Relaxed structures: MgHg2Zn3Te6

In MgHg2Zn3Te6, one Hg atom in 8 (site 2 of 2) was replaced by Al, Cd or In. All runs used one cell of 48 atoms, in which the atoms and the lattice relaxed.

MgHg2Zn3Te6 (P3m1), relaxed in r2SCAN+D3(BJ)-ATM:
{"group": "P3m1", "cell": {"a": 4.435, "c": 22.007}, "sites": [["Hg", "1a", 0, 0, 0.1616], ["Hg", "1c", "2/3", "1/3", 0.669], ["Mg", "1a", 0, 0, 0.4967], ["Te", "1a", 0, 0, 0.0341], ["Te", "1a", 0, 0, 0.3697], ["Te", "1a", 0, 0, 0.7195], ["Te", "1c", "2/3", "1/3", 0.2123], ["Te", "1c", "2/3", "1/3", 0.5416], ["Te", "1c", "2/3", "1/3", 0.8766], ["Zn", "1a", 0, 0, 0.8394], ["Zn", "1c", "2/3", "1/3", 0.3322], ["Zn", "1c", "2/3", "1/3", 0.9972]]}

MgHg2Zn3Te6 (P3m1), relaxed in HISS+SOC:
{"group": "P3m1", "cell": {"a": 4.441, "c": 21.957}, "sites": [["Hg", "1a", 0, 0, 0.1624], ["Hg", "1c", "2/3", "1/3", 0.6697], ["Mg", "1a", 0, 0, 0.4973], ["Te", "1a", 0, 0, 0.0352], ["Te", "1a", 0, 0, 0.3696], ["Te", "1a", 0, 0, 0.7179], ["Te", "1c", "2/3", "1/3", 0.2108], ["Te", "1c", "2/3", "1/3", 0.5426], ["Te", "1c", "2/3", "1/3", 0.8764], ["Zn", "1a", 0, 0, 0.8387], ["Zn", "1c", "2/3", "1/3", 0.3316], ["Zn", "1c", "2/3", "1/3", 0.9977]]}

Al substituting for Hg (site 2 of 2) in MgHg2Zn3Te6 (P3m1), 1 in 8, relaxed in r2SCAN:
{"group": "P3m1", "cell": {"a": 8.924, "c": 22.021}, "sites": [["Al", "1a", 0, 0, 0.8337], ["Hg", "1b", "1/3", "2/3", 0.3313], ["Hg", "3d", 0.0086, 0.5043, 0.8403], ["Hg", "3d", 0.3349, 0.1674, 0.33], ["Mg", "1a", 0, 0, 0.5009], ["Mg", "3d", 0.5006, 0.0012, 0.504], ["Te", "1a", 0, 0, 0.2809], ["Te", "1a", 0, 0, 0.629], ["Te", "1a", 0, 0, 0.9567], ["Te", "1b", "1/3", "2/3", 0.1244], ["Te", "1b", "1/3", "2/3", 0.46], ["Te", "1b", "1/3", "2/3", 0.7847], ["Te", "3d", 0.0008, 0.5004, 0.2799], ["Te", "3d", 0.0012, 0.5006, 0.9676], ["Te", "3d", 0.3181, 0.159, 0.7913], ["Te", "3d", 0.331, 0.1655, 0.1221], ["Te", "3d", 0.3345, 0.1673, 0.4586], ["Te", "3d", 0.5015, 0.0031, 0.6324], ["Zn", "1a", 0, 0, 0.1611], ["Zn", "1b", "1/3", "2/3", 0.0047], ["Zn", "1b", "1/3", "2/3", 0.6648], ["Zn", "3d", 0.3279, 0.164, 0.6686], ["Zn", "3d", 0.334, 0.167, 0.0015], ["Zn", "3d", 0.5003, 0.0006, 0.1595]]}

Al substituting for Hg (site 2 of 2) in MgHg2Zn3Te6 (P3m1), 1 in 8, relaxed in PBEsol:
{"group": "P3m1", "cell": {"a": 8.865, "c": 21.802}, "sites": [["Al", "1a", 0, 0, 0.8345], ["Hg", "1b", "1/3", "2/3", 0.3304], ["Hg", "3d", 0.0082, 0.5041, 0.8403], ["Hg", "3d", 0.3348, 0.1674, 0.3292], ["Mg", "1a", 0, 0, 0.5012], ["Mg", "3d", 0.5005, 0.0011, 0.5043], ["Te", "1a", 0, 0, 0.2808], ["Te", "1a", 0, 0, 0.6302], ["Te", "1a", 0, 0, 0.9583], ["Te", "1b", "1/3", "2/3", 0.1245], ["Te", "1b", "1/3", "2/3", 0.459], ["Te", "1b", "1/3", "2/3", 0.7855], ["Te", "3d", 0.0008, 0.5004, 0.2797], ["Te", "3d", 0.0012, 0.5006, 0.9676], ["Te", "3d", 0.3202, 0.1601, 0.7919], ["Te", "3d", 0.3312, 0.1656, 0.1223], ["Te", "3d", 0.3347, 0.1673, 0.4578], ["Te", "3d", 0.5015, 0.0031, 0.6334], ["Zn", "1a", 0, 0, 0.1604], ["Zn", "1b", "1/3", "2/3", 0.0042], ["Zn", "1b", "1/3", "2/3", 0.6647], ["Zn", "3d", 0.3282, 0.1641, 0.6688], ["Zn", "3d", 0.334, 0.167, 0.0013], ["Zn", "3d", 0.5003, 0.0006, 0.1588]]}

Al substituting for Hg (site 2 of 2) in MgHg2Zn3Te6 (P3m1), 1 in 8, relaxed in r2SCAN+D3(BJ)-ATM:
{"group": "P3m1", "cell": {"a": 8.876, "c": 21.931}, "sites": [["Al", "1a", 0, 0, 0.8337], ["Hg", "1b", "1/3", "2/3", 0.3316], ["Hg", "3d", 0.0086, 0.5043, 0.8405], ["Hg", "3d", 0.3351, 0.1676, 0.3302], ["Mg", "1a", 0, 0, 0.501], ["Mg", "3d", 0.5006, 0.0013, 0.5042], ["Te", "1a", 0, 0, 0.2809], ["Te", "1a", 0, 0, 0.629], ["Te", "1a", 0, 0, 0.9568], ["Te", "1b", "1/3", "2/3", 0.1244], ["Te", "1b", "1/3", "2/3", 0.4602], ["Te", "1b", "1/3", "2/3", 0.7845], ["Te", "3d", 0.0009, 0.5004, 0.2797], ["Te", "3d", 0.0012, 0.5006, 0.9677], ["Te", "3d", 0.3185, 0.1593, 0.7911], ["Te", "3d", 0.3309, 0.1655, 0.1221], ["Te", "3d", 0.3346, 0.1673, 0.4586], ["Te", "3d", 0.5016, 0.0032, 0.6324], ["Zn", "1a", 0, 0, 0.1611], ["Zn", "1b", "1/3", "2/3", 0.0047], ["Zn", "1b", "1/3", "2/3", 0.6646], ["Zn", "3d", 0.328, 0.164, 0.6686], ["Zn", "3d", 0.3336, 0.1668, 0.0015], ["Zn", "3d", 0.5004, 0.0007, 0.1594]]}

Cd substituting for Hg (site 2 of 2) in MgHg2Zn3Te6 (P3m1), 1 in 8, relaxed in r2SCAN:
{"group": "P3m1", "cell": {"a": 8.916, "c": 22.102}, "sites": [["Cd", "1a", 0, 0, 0.8374], ["Hg", "1b", "1/3", "2/3", 0.3309], ["Hg", "3d", 0.3334, 0.1667, 0.3309], ["Hg", "3d", 0.5001, 0.0001, 0.8383], ["Mg", "1a", 0, 0, 0.5031], ["Mg", "3d", 0.5, 0, 0.5032], ["Te", "1a", 0, 0, 0.2807], ["Te", "1a", 0, 0, 0.6302], ["Te", "1a", 0, 0, 0.9654], ["Te", "1b", "1/3", "2/3", 0.1234], ["Te", "1b", "1/3", "2/3", 0.4584], ["Te", "1b", "1/3", "2/3", 0.7878], ["Te", "3d", 0.0001, 0.5, 0.2807], ["Te", "3d", 0.3327, 0.1663, 0.7878], ["Te", "3d", 0.3333, 0.1667, 0.1235], ["Te", "3d", 0.3334, 0.1667, 0.4583], ["Te", "3d", 0.5, 0, 0.6303], ["Te", "3d", 0.5001, 0.0001, 0.9659], ["Zn", "1a", 0, 0, 0.1607], ["Zn", "1b", "1/3", "2/3", 0.0028], ["Zn", "1b", "1/3", "2/3", 0.6679], ["Zn", "3d", 0, 0.5, 0.1607], ["Zn", "3d", 0.3328, 0.1664, 0.0029], ["Zn", "3d", 0.3336, 0.1668, 0.668]]}

Cd substituting for Hg (site 2 of 2) in MgHg2Zn3Te6 (P3m1), 1 in 8, relaxed in PBEsol:
{"group": "P3m1", "cell": {"a": 8.846, "c": 21.92}, "sites": [["Cd", "1a", 0, 0, 0.8379], ["Hg", "1b", "1/3", "2/3", 0.3303], ["Hg", "3d", 0.3334, 0.1667, 0.3302], ["Hg", "3d", 0.5001, 0.0002, 0.8384], ["Mg", "1a", 0, 0, 0.5034], ["Mg", "3d", 0.5, 0.0001, 0.5035], ["Te", "1a", 0, 0, 0.2804], ["Te", "1a", 0, 0, 0.6311], ["Te", "1a", 0, 0, 0.9655], ["Te", "1b", "1/3", "2/3", 0.1233], ["Te", "1b", "1/3", "2/3", 0.4575], ["Te", "1b", "1/3", "2/3", 0.7884], ["Te", "3d", 0.0001, 0.5, 0.2804], ["Te", "3d", 0.3324, 0.1662, 0.7885], ["Te", "3d", 0.3333, 0.1667, 0.1234], ["Te", "3d", 0.3334, 0.1667, 0.4574], ["Te", "3d", 0.5, 0, 0.6312], ["Te", "3d", 0.5001, 0.0001, 0.9659], ["Zn", "1a", 0, 0, 0.1603], ["Zn", "1b", "1/3", "2/3", 0.0026], ["Zn", "1b", "1/3", "2/3", 0.6684], ["Zn", "3d", 0, 0.5, 0.1603], ["Zn", "3d", 0.333, 0.1665, 0.0027], ["Zn", "3d", 0.3335, 0.1667, 0.6684]]}

Cd substituting for Hg (site 2 of 2) in MgHg2Zn3Te6 (P3m1), 1 in 8, relaxed in r2SCAN+D3(BJ)-ATM:
{"group": "P3m1", "cell": {"a": 8.868, "c": 22.011}, "sites": [["Cd", "1a", 0, 0, 0.8376], ["Hg", "1b", "1/3", "2/3", 0.3311], ["Hg", "3d", 0.3334, 0.1667, 0.331], ["Hg", "3d", 0.5001, 0.0002, 0.8385], ["Mg", "1a", 0, 0, 0.5033], ["Mg", "3d", 0.5, 0, 0.5033], ["Te", "1a", 0, 0, 0.2805], ["Te", "1a", 0, 0, 0.6302], ["Te", "1a", 0, 0, 0.9654], ["Te", "1b", "1/3", "2/3", 0.1234], ["Te", "1b", "1/3", "2/3", 0.4584], ["Te", "1b", "1/3", "2/3", 0.7877], ["Te", "3d", 0.0001, 0.5, 0.2805], ["Te", "3d", 0.3327, 0.1663, 0.7877], ["Te", "3d", 0.3333, 0.1667, 0.1234], ["Te", "3d", 0.3334, 0.1667, 0.4583], ["Te", "3d", 0.5, 0, 0.6303], ["Te", "3d", 0.5001, 0.0001, 0.9659], ["Zn", "1a", 0, 0, 0.1606], ["Zn", "1b", "1/3", "2/3", 0.0028], ["Zn", "1b", "1/3", "2/3", 0.6679], ["Zn", "3d", 0, 0.5, 0.1606], ["Zn", "3d", 0.3328, 0.1664, 0.0029], ["Zn", "3d", 0.3336, 0.1668, 0.6679]]}

Cd substituting for Hg (site 2 of 2) in MgHg2Zn3Te6 (P3m1), 1 in 8, relaxed in HISS+SOC:
{"group": "P3m1", "cell": {"a": 8.883, "c": 21.967}, "sites": [["Cd", "1a", 0, 0, 0.8373], ["Hg", "1b", "1/3", "2/3", 0.3303], ["Hg", "3d", 0.3333, 0.1666, 0.3303], ["Hg", "3d", 0.5001, 0.0002, 0.8376], ["Mg", "1a", 0, 0, 0.5027], ["Mg", "3d", 0, 0.5, 0.5026], ["Te", "1a", 0, 0, 0.2821], ["Te", "1a", 0, 0, 0.6303], ["Te", "1a", 0, 0, 0.9653], ["Te", "1b", "1/3", "2/3", 0.1236], ["Te", "1b", "1/3", "2/3", 0.4574], ["Te", "1b", "1/3", "2/3", 0.7892], ["Te", "3d", 0, 0.5, 0.2822], ["Te", "3d", 0.0002, 0.5001, 0.6303], ["Te", "3d", 0.3333, 0.1667, 0.4574], ["Te", "3d", 0.3335, 0.1667, 0.1238], ["Te", "3d", 0.3339, 0.1669, 0.7888], ["Te", "3d", 0.5001, 0.0001, 0.9648], ["Zn", "1a", 0, 0, 0.1612], ["Zn", "1b", "1/3", "2/3", 0.0023], ["Zn", "1b", "1/3", "2/3", 0.6684], ["Zn", "3d", 0.0001, 0.5, 0.1613], ["Zn", "3d", 0.3333, 0.1666, 0.0026], ["Zn", "3d", 0.3338, 0.1669, 0.6682]]}

In substituting for Hg (site 2 of 2) in MgHg2Zn3Te6 (P3m1), 1 in 8, relaxed in r2SCAN:
{"group": "P3m1", "cell": {"a": 8.938, "c": 22.122}, "sites": [["Hg", "1b", "1/3", "2/3", 0.3294], ["Hg", "3d", 0.0107, 0.5053, 0.8422], ["Hg", "3d", 0.3333, 0.1667, 0.3304], ["In", "1a", 0, 0, 0.8327], ["Mg", "1a", 0, 0, 0.5021], ["Mg", "3d", 0.0002, 0.5001, 0.5021], ["Te", "1a", 0, 0, 0.2808], ["Te", "1a", 0, 0, 0.63], ["Te", "1a", 0, 0, 0.9635], ["Te", "1b", "1/3", "2/3", 0.1249], ["Te", "1b", "1/3", "2/3", 0.4578], ["Te", "1b", "1/3", "2/3", 0.7853], ["Te", "3d", 0.001, 0.5005, 0.9685], ["Te", "3d", 0.3325, 0.1662, 0.1235], ["Te", "3d", 0.3333, 0.1667, 0.4585], ["Te", "3d", 0.3403, 0.1702, 0.7878], ["Te", "3d", 0.5003, 0.0007, 0.2804], ["Te", "3d", 0.5004, 0.0008, 0.6298], ["Zn", "1a", 0, 0, 0.1613], ["Zn", "1b", "1/3", "2/3", 0.0055], ["Zn", "1b", "1/3", "2/3", 0.6649], ["Zn", "3d", 0.3326, 0.1663, 0.6664], ["Zn", "3d", 0.3339, 0.167, 0.0035], ["Zn", "3d", 0.5003, 0.0005, 0.1607]]}

In substituting for Hg (site 2 of 2) in MgHg2Zn3Te6 (P3m1), 1 in 8, relaxed in PBEsol:
{"group": "P3m1", "cell": {"a": 8.876, "c": 21.908}, "sites": [["Hg", "1b", "1/3", "2/3", 0.3288], ["Hg", "3d", 0.0102, 0.5051, 0.8422], ["Hg", "3d", 0.3334, 0.1667, 0.3297], ["In", "1a", 0, 0, 0.8328], ["Mg", "1a", 0, 0, 0.5027], ["Mg", "3d", 0.0002, 0.5001, 0.5024], ["Te", "1a", 0, 0, 0.2806], ["Te", "1a", 0, 0, 0.6313], ["Te", "1a", 0, 0, 0.964], ["Te", "1b", "1/3", "2/3", 0.1251], ["Te", "1b", "1/3", "2/3", 0.457], ["Te", "1b", "1/3", "2/3", 0.786], ["Te", "3d", 0.001, 0.5005, 0.9686], ["Te", "3d", 0.3324, 0.1662, 0.1236], ["Te", "3d", 0.3332, 0.1666, 0.4576], ["Te", "3d", 0.3423, 0.1712, 0.7884], ["Te", "3d", 0.5003, 0.0006, 0.2802], ["Te", "3d", 0.5004, 0.0007, 0.6309], ["Zn", "1a", 0, 0, 0.1607], ["Zn", "1b", "1/3", "2/3", 0.0052], ["Zn", "1b", "1/3", "2/3", 0.6651], ["Zn", "3d", 0.3329, 0.1665, 0.6666], ["Zn", "3d", 0.3338, 0.1669, 0.0032], ["Zn", "3d", 0.5003, 0.0006, 0.16]]}

In substituting for Hg (site 2 of 2) in MgHg2Zn3Te6 (P3m1), 1 in 8, relaxed in r2SCAN+D3(BJ)-ATM:
{"group": "P3m1", "cell": {"a": 8.892, "c": 22.026}, "sites": [["Hg", "1b", "1/3", "2/3", 0.3297], ["Hg", "3d", 0.0104, 0.5052, 0.8424], ["Hg", "3d", 0.3333, 0.1667, 0.3305], ["In", "1a", 0, 0, 0.8327], ["Mg", "1a", 0, 0, 0.5025], ["Mg", "3d", 0.0002, 0.5001, 0.5022], ["Te", "1a", 0, 0, 0.2806], ["Te", "1a", 0, 0, 0.6302], ["Te", "1a", 0, 0, 0.9639], ["Te", "1b", "1/3", "2/3", 0.1249], ["Te", "1b", "1/3", "2/3", 0.458], ["Te", "1b", "1/3", "2/3", 0.7853], ["Te", "3d", 0.0009, 0.5004, 0.9685], ["Te", "3d", 0.3325, 0.1663, 0.1235], ["Te", "3d", 0.3332, 0.1666, 0.4585], ["Te", "3d", 0.3415, 0.1708, 0.7875], ["Te", "3d", 0.5003, 0.0006, 0.2803], ["Te", "3d", 0.5003, 0.0006, 0.6297], ["Zn", "1a", 0, 0, 0.1611], ["Zn", "1b", "1/3", "2/3", 0.0054], ["Zn", "1b", "1/3", "2/3", 0.6648], ["Zn", "3d", 0.3332, 0.1666, 0.6663], ["Zn", "3d", 0.3335, 0.1667, 0.0036], ["Zn", "3d", 0.5003, 0.0006, 0.1606]]}
